Relaxed structures: YInAl2N4

In YInAl2N4, every Al atom was replaced by B or Ga. Each began in the structure of YInAl2N4, and the atoms and the lattice relaxed within its symmetry.

YInGa2N4 (Pmmm), held on the lattice of YInAl2N4, relaxed in PBEsol (VASP):
{"group": "Pmmm", "cell": {"a": 3.181, "b": 4.528, "c": 6.27}, "sites": [["Ga", "2t", 0.5, 0.5, 0.2519], ["In", "1c", 0, 0, 0.5], ["N", "1e", 0, 0.5, 0], ["N", "1g", 0, 0.5, 0.5], ["N", "2s", 0.5, 0, 0.2571], ["Y", "1a", 0, 0, 0]]}
